Relaxed structures: H2NiSO5

One point defect at a time was put into H2NiSO5: H vacancy; S-on-Ni antisite; Ni interstitial. The perfect cell has 36 atoms. Its lattice was held, and the atoms relaxed.

A neutral H vacancy in H2NiSO5 (C2/c), 36-atom cell, spin-polarized, relaxed in PBE (VASP):
35
Lattice="3.0039 0 6.0562 5.9906 -3.9071 -3.028 5.9906 3.9071 -3.028" pbc="T T T"
O 10.032 -0.183 -4.836
H 7.28 -0.44 -3.586
H 11.003 0.384 -3.578
O 7.919 -1.032 -3.079
O 6.64 2.421 -3.14
O 11.608 0.967 -3.026
H 8.519 -0.443 -2.528
H 12.21 0.379 -2.474
Ni 6.771 -1.964 -1.511
Ni 10.468 1.953 -1.514
O 5.795 -0.235 -1.19
O 13.193 -0.173 -1.238
O 9.416 0.204 -1.214
O 4.421 1.492 -0.185
O 8.174 -1.54 -0.087
O 11.907 1.531 -0.115
S 1.88 -0.669 -0.026
S 9.36 -0.663 0.019
S 5.622 0.63 -0.007
S 13.119 0.699 -0.004
O 3.073 -1.536 0.082
O 10.593 -1.48 0.105
O 9.306 2.874 0.058
O 6.816 1.515 0.171
O 1.829 0.202 1.204
O 5.464 -0.182 1.252
O 9.272 0.199 1.252
Ni 8.15 1.944 1.592
H 2.715 -0.448 2.53
H 6.492 0.559 2.523
O 7.112 1.175 3.002
O 8.347 -2.39 3.136
H 3.941 -0.437 3.608
Ni 6.08 1.934 4.441
O 4.967 0.192 4.79

A neutral S-on-Ni antisite in H2NiSO5 (C2/c), 36-atom cell, spin-polarized, relaxed in PBE (VASP):
36
Lattice="3.0039 0 6.0562 5.9906 -3.9071 -3.028 5.9906 3.9071 -3.028" pbc="T T T"
O 10.08 -0.201 -4.728
H 7.134 -0.317 -3.599
H 11.033 0.42 -3.486
O 6.588 2.455 -3.084
O 9.004 2.324 -2.822
O 7.346 -0.458 -2.64
H 8.232 -0.087 -2.407
H 12.253 0.384 -2.432
Ni 6.731 -1.902 -1.478
Ni 10.469 1.94 -1.466
O 9.557 0.153 -1.386
S 3.257 1.992 -1.352
O 13.167 -0.342 -1.156
O 5.321 -0.247 -1.074
O 10.516 -1.686 -0.078
O 8.102 -1.316 -0.086
S 9.453 -0.688 -0.131
O 11.982 1.488 -0.106
S 1.853 -0.681 0.05
S 13.156 0.611 -0.01
O 4.191 1.71 -0.007
O 5.68 -2.913 0.056
S 5.491 0.66 0.057
O 6.68 1.502 0.055
O 9.615 0.275 1.011
O 5.27 -0.046 1.331
O 1.812 0.237 1.252
Ni 8.353 1.831 1.442
H 2.774 -0.347 2.493
H 6.584 0.28 2.463
O 7.556 0.387 2.518
O 8.408 -2.528 3.131
O 3.367 -0.935 3.057
H 7.835 0.277 3.455
H 3.989 -0.35 3.591
O 5.018 0.14 4.856

A neutral Ni interstitial in H2NiSO5 (C2/c), 36-atom cell, spin-polarized, relaxed in PBE (VASP):
37
Lattice="3.0039 0 6.0562 5.9906 -3.9071 -3.028 5.9906 3.9071 -3.028" pbc="T T T"
O 9.98 -0.18 -4.798
H 10.989 0.368 -3.623
H 7.326 -0.295 -3.51
O 11.612 0.927 -3.069
O 7.874 -0.926 -2.969
O 6.578 2.456 -3.048
H 12.171 0.312 -2.512
H 8.51 -0.373 -2.421
Ni 6.738 -1.935 -1.48
Ni 3.063 1.94 -1.467
O 9.435 0.238 -1.264
O 13.039 -0.276 -1.197
O 5.653 -0.223 -1.212
O 11.855 1.527 -0.082
O 9.369 2.881 -0.084
O 3.033 -1.517 0.033
O 10.582 -1.509 0.006
O 8.164 -1.401 0.031
S 9.416 -0.553 -0.008
S 13.008 0.625 0.002
S 5.648 0.664 0.008
O 4.462 1.542 -0.045
S 1.833 -0.675 0.051
O 6.894 1.457 0.059
O 5.58 -0.211 1.233
O 9.463 0.342 1.183
Ni 9.302 -2.539 1.347
O 1.835 0.218 1.257
Ni 4.509 -1.935 1.429
Ni 8.225 1.953 1.529
H 2.78 -0.413 2.412
H 6.523 0.341 2.501
O 8.298 -2.479 3.052
O 7.125 0.922 3.054
H 4.038 -0.471 3.434
H 7.729 0.341 3.611
O 4.888 0.24 4.864
